Relaxed structures: Ta3NbO10

Biaxial strain was applied to Ta3NbO10 in the (001) plane. Positive strain is tensile. Indices refer to the conventional cell of the ordered crystal (Pm). The atoms and the rest of the lattice relaxed, so that the only stress is the imposed one.

Ta3NbO10 (Pm), -1.2% biaxial strain in the (001) plane, relaxed in PBEsol (VASP):
{"group": "Pm", "cell": {"a": 6.705, "b": 3.815, "c": 7.711, "beta": 104.27}, "sites": [["Nb", "1a", 0.787, 0, 0.8252], ["O", "1a", 0.1249, 0, 0.4005], ["O", "1a", 0.136, 0, 0.9034], ["O", "1a", 0.4984, 0, 0.247], ["O", "1a", 0.5016, 0, 0.7514], ["O", "1a", 0.8666, 0, 0.0968], ["O", "1a", 0.8746, 0, 0.6003], ["O", "1b", 0.1924, 0.5, 0.1594], ["O", "1b", 0.2148, 0.5, 0.6549], ["O", "1b", 0.7923, 0.5, 0.3486], ["O", "1b", 0.809, 0.5, 0.8423], ["Ta", "1a", 0.2027, 0, 0.6728], ["Ta", "1a", 0.2072, 0, 0.1722], ["Ta", "1a", 0.7925, 0, 0.3251]]}

Ta3NbO10 (Pm), -2.4% biaxial strain in the (001) plane, relaxed in PBEsol (VASP):
{"group": "Pm", "cell": {"a": 6.631, "b": 3.769, "c": 7.741, "beta": 102.25}, "sites": [["Nb", "1a", 0.7872, 0, 0.83], ["O", "1a", 0.1208, 0, 0.3948], ["O", "1a", 0.138, 0, 0.8985], ["O", "1a", 0.4971, 0, 0.2431], ["O", "1a", 0.5033, 0, 0.7561], ["O", "1a", 0.8651, 0, 0.1018], ["O", "1a", 0.879, 0, 0.6063], ["O", "1b", 0.1872, 0.5, 0.1451], ["O", "1b", 0.2264, 0.5, 0.6377], ["O", "1b", 0.7794, 0.5, 0.3653], ["O", "1b", 0.8129, 0.5, 0.8554], ["Ta", "1a", 0.2037, 0, 0.6687], ["Ta", "1a", 0.2077, 0, 0.1678], ["Ta", "1a", 0.7921, 0, 0.3294]]}

Ta3NbO10 (Pm), -3.6% biaxial strain in the (001) plane, relaxed in PBEsol (VASP):
{"group": "Pm", "cell": {"a": 6.557, "b": 3.722, "c": 7.736, "beta": 99.02}, "sites": [["Nb", "1a", 0.7842, 0, 0.8356], ["O", "1a", 0.1192, 0, 0.3882], ["O", "1a", 0.1241, 0, 0.8883], ["O", "1a", 0.4977, 0, 0.2507], ["O", "1a", 0.5005, 0, 0.7534], ["O", "1a", 0.8769, 0, 0.1113], ["O", "1a", 0.8792, 0, 0.6119], ["O", "1b", 0.2258, 0.5, 0.1189], ["O", "1b", 0.2341, 0.5, 0.6197], ["O", "1b", 0.775, 0.5, 0.383], ["O", "1b", 0.7837, 0.5, 0.8806], ["Ta", "1a", 0.2064, 0, 0.6613], ["Ta", "1a", 0.2073, 0, 0.1608], ["Ta", "1a", 0.786, 0, 0.3362]]}

Ta3NbO10 (Pm), -3.6% biaxial strain in the (001) plane, other dimensions held, relaxed in PBEsol (VASP):
{"group": "Pm", "cell": {"a": 6.546, "b": 3.722, "c": 7.663, "beta": 105.92}, "sites": [["Nb", "1a", 0.7868, 0, 0.8278], ["O", "1a", 0.1276, 0, 0.402], ["O", "1a", 0.1393, 0, 0.9063], ["O", "1a", 0.5002, 0, 0.7831], ["O", "1a", 0.5003, 0, 0.217], ["O", "1a", 0.8618, 0, 0.0926], ["O", "1a", 0.8722, 0, 0.5982], ["O", "1b", 0.171, 0.5, 0.1759], ["O", "1b", 0.2323, 0.5, 0.6461], ["O", "1b", 0.7727, 0.5, 0.3567], ["O", "1b", 0.829, 0.5, 0.8273], ["Ta", "1a", 0.1983, 0, 0.6726], ["Ta", "1a", 0.2094, 0, 0.1693], ["Ta", "1a", 0.7993, 0, 0.3251]]}
